Relaxed structures: IrPd2NiSi4

In IrPd2NiSi4, every Ir atom was replaced by Ru or Pt. Each began in the structure of IrPd2NiSi4, and the atoms and the lattice relaxed within its symmetry.

IrPd2NiSi4 (Pm), relaxed in PBEsol (Quantum ESPRESSO):
{"group": "Pm", "cell": {"a": 5.445, "b": 3.41, "c": 5.94, "beta": 90.56}, "sites": [["Ir", "1b", 0.4943, 0.5, 0.6857], ["Ni", "1a", 0.5054, 0, 0.3035], ["Pd", "1a", 0.0051, 0, 0.1968], ["Pd", "1b", 0.9958, 0.5, 0.8104], ["Si", "1a", 0.1952, 0, 0.5734], ["Si", "1a", 0.6637, 0, 0.9303], ["Si", "1b", 0.3366, 0.5, 0.0834], ["Si", "1b", 0.804, 0.5, 0.4166]]}
